Relaxed structures: GeSb2Se2Te2

In GeSb2Se2Te2, one Te atom in 12 (next to 3 Sb) was replaced by As or I. All runs used one cell of 42 atoms, in which the atoms and the lattice relaxed.

GeSb2Se2Te2 (Cm), relaxed in rVV10 (our DFT code):
{"group": "Cm", "cell": {"a": 7.312, "b": 4.22, "c": 27.296, "beta": 95.02}, "sites": [["Ge", "2a", 0.2812, 0, 0.8435], ["Ge", "2a", 0.2871, 0.5, 0.3608], ["Sb", "2a", 0.005, 0.5, 0.5144], ["Sb", "2a", 0.2107, 0.5, 0.134], ["Sb", "2a", 0.2166, 0, 0.6516], ["Sb", "2a", 0.4935, 0.5, 0.9797], ["Se", "2a", 0.068, 0.5, 0.7065], ["Se", "2a", 0.1419, 0.5, 0.923], ["Se", "2a", 0.3601, 0.5, 0.5804], ["Se", "2a", 0.4332, 0.5, 0.7984], ["Te", "2a", 0.0654, 0, 0.1995], ["Te", "2a", 0.1499, 0, 0.4473], ["Te", "2a", 0.3515, 0, 0.0545], ["Te", "2a", 0.436, 0, 0.3063]]}

GeSb2Se2Te2 (Cm), relaxed in LDA (CP2K):
{"group": "Cm", "cell": {"a": 7.102, "b": 4.096, "c": 26.119, "beta": 95.12}, "sites": [["Ge", "2a", 0.2819, 0, 0.8445], ["Ge", "2a", 0.2885, 0.5, 0.3635], ["Sb", "2a", 0.005, 0.5, 0.5146], ["Sb", "2a", 0.2106, 0.5, 0.1336], ["Sb", "2a", 0.217, 0, 0.653], ["Sb", "2a", 0.492, 0.5, 0.9768], ["Se", "2a", 0.0694, 0.5, 0.7101], ["Se", "2a", 0.1394, 0.5, 0.9176], ["Se", "2a", 0.3606, 0.5, 0.5816], ["Se", "2a", 0.4332, 0.5, 0.798], ["Te", "2a", 0.0662, 0, 0.2016], ["Te", "2a", 0.1491, 0, 0.445], ["Te", "2a", 0.3504, 0, 0.0529], ["Te", "2a", 0.4368, 0, 0.3073]]}

As substituting for Te (next to 3 Sb) in GeSb2Se2Te2 (Cm), 1 in 12, relaxed in rVV10 (our DFT code):
42
Lattice="-6.2962 3.6493 -0.0004 0.0123 -7.2773 -0.0004 2.0977 1.2111 27.1611" pbc="T T T"
Te -0.001 -4.848 1.465
Te -2.113 -1.22 1.469
Te -4.199 2.423 1.465
Sb -4.325 -2.497 3.76
Sb -0.013 -2.29 3.756
Sb -1.99 1.134 3.756
As -0.022 -0.013 5.333
Te -2.11 -3.648 5.455
Te -4.214 -0.003 5.455
Te 0.029 -4.857 8.273
Te -2.057 -1.188 8.27
Te -4.192 2.454 8.273
Ge -4.162 -2.403 9.758
Ge 0.019 -2.427 9.756
Ge -2.093 1.23 9.756
Te -2.079 -3.629 12.123
Te -4.182 0.014 12.123
Te 0.012 0.007 12.125
Sb 0.012 -4.85 13.962
Sb -2.09 -1.206 13.963
Sb -4.194 2.435 13.962
Se -4.186 -2.417 15.761
Se 0.008 -2.422 15.762
Se -2.093 1.218 15.762
Sb -2.098 -3.639 17.719
Sb -4.2 0.003 17.719
Sb -0.007 -0.004 17.718
Se 0.003 -4.855 19.219
Se -2.102 -1.213 19.221
Se -4.203 2.43 19.219
Se -4.18 -2.413 21.668
Se 0.016 -2.418 21.667
Se -2.086 1.223 21.667
Ge -2.08 -3.628 22.919
Ge -4.182 0.013 22.919
Ge 0.009 0.005 22.918
Se -0.003 -4.841 25.031
Se -2.082 -1.202 25.031
Se -4.194 2.418 25.031
Sb 0.006 -2.427 26.572
Sb -2.098 1.219 26.572
Sb -4.187 -2.417 26.752

As substituting for Te (next to 3 Sb) in GeSb2Se2Te2 (Cm), 1 in 12, relaxed in r2SCAN+rVV10 (our DFT code):
42
Lattice="-6.1429 3.5614 -0.0037 0.0128 -7.1006 -0.0037 2.0678 1.1939 27.0259" pbc="T T T"
Te -0.008 -4.735 1.426
Te -2.069 -1.195 1.432
Te -4.105 2.361 1.426
Sb -4.22 -2.436 3.66
Sb -0.02 -2.244 3.657
Sb -1.953 1.105 3.657
As -0.031 -0.018 5.196
Te -2.068 -3.564 5.354
Te -4.121 -0.008 5.354
Te 0.049 -4.722 8.321
Te -1.991 -1.15 8.319
Te -4.065 2.403 8.321
Ge 0.037 -2.355 9.779
Ge -4.045 -2.335 9.777
Ge -2.021 1.209 9.779
Te -2.009 -3.529 12.064
Te -4.061 0.025 12.064
Te 0.03 0.018 12.069
Sb 0.03 -4.722 13.88
Sb -2.022 -1.167 13.881
Sb -4.074 2.386 13.88
Se 0.024 -2.354 15.674
Se -4.069 -2.349 15.67
Se -2.027 1.198 15.674
Sb -2.033 -3.543 17.573
Sb -4.085 0.01 17.573
Sb 0.006 0.003 17.576
Se 0.015 -4.73 19.059
Se -2.037 -1.176 19.061
Se -4.088 2.378 19.059
Se -4.06 -2.344 21.637
Se 0.034 -2.349 21.645
Se -2.017 1.204 21.645
Ge -2.013 -3.529 22.87
Ge -4.063 0.021 22.87
Ge 0.028 0.016 22.872
Se 0.016 -4.713 24.906
Se -2.017 -1.165 24.907
Se -4.074 2.371 24.906
Sb 0.024 -2.358 26.431
Sb -2.03 1.2 26.431
Sb -4.067 -2.348 26.59

As substituting for Te (next to 3 Sb) in GeSb2Se2Te2 (Cm), 1 in 12, relaxed in LDA (CP2K):
42
Lattice="-6.107 3.5389 0.0034 0.0113 -7.0582 0.0034 2.0109 1.161 25.9955" pbc="T T T"
Te -0.004 -4.693 1.372
Te -2.06 -1.189 1.376
Te -4.066 2.343 1.372
Sb -4.197 -2.423 3.605
Sb -0.013 -2.222 3.599
Sb -1.931 1.1 3.599
As -0.02 -0.011 5.16
Te -2.045 -3.537 5.288
Te -4.085 -0.003 5.288
Te 0.014 -4.724 7.932
Te -2.004 -1.157 7.93
Te -4.084 2.374 7.932
Ge 0.007 -2.366 9.4
Ge -4.045 -2.336 9.406
Ge -2.046 1.189 9.4
Te -2.03 -3.527 11.532
Te -4.069 0.005 11.532
Te -0.001 0 11.528
Sb 0.001 -4.711 13.36
Sb -2.037 -1.176 13.361
Sb -4.079 2.356 13.36
Se -4.073 -2.351 15.108
Se -0.003 -2.355 15.106
Se -2.041 1.174 15.106
Sb -2.041 -3.533 16.995
Sb -4.08 -0.001 16.995
Sb -0.013 -0.007 16.99
Se -0.006 -4.713 18.487
Se -2.046 -1.181 18.491
Se -4.085 2.351 18.487
Se -4.08 -2.355 20.737
Se -0.01 -2.36 20.733
Se -2.049 1.171 20.733
Ge -2.044 -3.532 21.975
Ge -4.081 -0.004 21.975
Ge -0.017 -0.01 21.972
Se -0.02 -4.717 23.838
Se -2.058 -1.188 23.836
Se -4.095 2.341 23.838
Sb -0.022 -2.37 25.399
Sb -2.063 1.165 25.399
Sb -4.091 -2.362 25.509

I substituting for Te (next to 3 Sb) in GeSb2Se2Te2 (Cm), 1 in 12, relaxed in rVV10 (our DFT code):
42
Lattice="-6.3689 3.6879 0.0059 0.0094 -7.3596 0.0059 2.0811 1.2015 27.1299" pbc="T T T"
Te 0.005 -4.918 1.523
Te -2.114 -1.22 1.52
Te -4.257 2.463 1.523
Sb 0.003 -2.601 3.512
Sb -4.109 -2.372 3.509
Sb -2.251 1.303 3.512
Te -2.118 -3.679 5.353
Te -4.245 0.005 5.353
I 0.001 0.001 5.454
Te -0.009 -4.898 8.357
Te -2.149 -1.241 8.355
Te -4.247 2.442 8.357
Ge -4.256 -2.457 9.829
Ge -0.011 -2.457 9.822
Ge -2.133 1.219 9.822
Te -2.137 -3.69 12.175
Te -4.264 -0.006 12.175
Te -0.02 -0.011 12.171
Sb -0.014 -4.918 13.983
Sb -2.138 -1.234 13.982
Sb -4.266 2.447 13.983
Se -4.261 -2.46 15.78
Se -0.018 -2.465 15.77
Se -2.144 1.217 15.77
Sb -2.138 -3.689 17.692
Sb -4.264 -0.008 17.692
Sb -0.02 -0.012 17.684
Se -0.013 -4.92 19.167
Se -2.144 -1.238 19.168
Se -4.267 2.448 19.167
Se -4.276 -2.469 21.713
Se -0.033 -2.469 21.689
Se -2.155 1.206 21.689
Ge -2.144 -3.698 22.887
Ge -4.275 -0.007 22.887
Ge -0.044 -0.026 22.884
Se -0.046 -4.925 25.068
Se -2.154 -1.244 25.065
Se -4.288 2.422 25.068
Sb -4.283 -2.473 26.426
Sb -0.04 -2.484 26.573
Sb -2.171 1.207 26.573

I substituting for Te (next to 3 Sb) in GeSb2Se2Te2 (Cm), 1 in 12, relaxed in r2SCAN+rVV10 (our DFT code):
42
Lattice="-6.2139 3.5974 0.0047 0.0085 -7.1801 0.0047 2.0388 1.1771 27.0903" pbc="T T T"
Te 0.006 -4.794 1.469
Te -2.065 -1.192 1.469
Te -4.148 2.402 1.469
Sb 0.004 -2.529 3.43
Sb -4.018 -2.32 3.431
Sb -2.188 1.268 3.43
Te -2.064 -3.588 5.241
Te -4.14 0.006 5.241
I 0.002 0.001 5.399
Te -0.006 -4.782 8.455
Te -2.091 -1.207 8.454
Te -4.144 2.386 8.455
Ge -4.149 -2.396 9.902
Ge -0.009 -2.397 9.895
Ge -2.08 1.191 9.895
Te -2.081 -3.597 12.164
Te -4.156 -0.004 12.164
Te -0.015 -0.008 12.158
Sb -0.01 -4.796 13.947
Sb -2.082 -1.202 13.946
Sb -4.159 2.39 13.947
Se -4.153 -2.398 15.735
Se -0.013 -2.402 15.728
Se -2.086 1.19 15.728
Sb -2.083 -3.597 17.586
Sb -4.157 -0.006 17.586
Sb -0.017 -0.01 17.58
Se -0.009 -4.796 19.048
Se -2.087 -1.205 19.048
Se -4.158 2.39 19.048
Se -4.165 -2.405 21.789
Se -0.027 -2.403 21.774
Se -2.095 1.178 21.774
Ge -2.089 -3.6 22.937
Ge -4.163 -0.009 22.937
Ge -0.036 -0.021 22.936
Se -0.029 -4.801 25.036
Se -2.099 -1.212 25.032
Se -4.172 2.375 25.036
Sb -4.172 -2.408 26.41
Sb -0.03 -2.418 26.511
Sb -2.109 1.183 26.511

I substituting for Te (next to 3 Sb) in GeSb2Se2Te2 (Cm), 1 in 12, relaxed in LDA (CP2K):
42
Lattice="-6.1803 3.5828 0.0078 0.0126 -7.1437 0.0078 2.0048 1.1575 25.9406" pbc="T T T"
Te 0.007 -4.784 1.377
Te -2.041 -1.179 1.38
Te -4.14 2.398 1.377
Sb 0 -2.514 3.327
Sb -4.002 -2.311 3.324
Sb -2.177 1.257 3.327
Te -2.053 -3.569 5.149
Te -4.117 0.006 5.149
I 0.006 0.004 5.242
Te -0.014 -4.758 8.028
Te -2.09 -1.207 8.028
Te -4.128 2.366 8.028
Ge -4.135 -2.387 9.484
Ge -0.016 -2.389 9.477
Ge -2.077 1.181 9.477
Te -2.079 -3.583 11.603
Te -4.142 -0.009 11.603
Te -0.027 -0.016 11.597
Sb -0.017 -4.777 13.395
Sb -2.081 -1.202 13.394
Sb -4.146 2.374 13.395
Se -4.141 -2.391 15.143
Se -0.023 -2.398 15.133
Se -2.089 1.179 15.133
Sb -2.08 -3.584 16.97
Sb -4.144 -0.01 16.97
Sb -0.028 -0.016 16.961
Se -0.02 -4.78 18.444
Se -2.087 -1.205 18.447
Se -4.15 2.373 18.444
Se -4.163 -2.403 20.741
Se -0.043 -2.405 20.722
Se -2.104 1.165 20.722
Ge -2.089 -3.593 21.909
Ge -4.156 -0.013 21.909
Ge -0.05 -0.029 21.903
Se -0.064 -4.786 23.815
Se -2.102 -1.213 23.813
Se -4.177 2.338 23.815
Sb -4.16 -2.402 25.217
Sb -0.045 -2.414 25.312
Sb -2.113 1.168 25.312
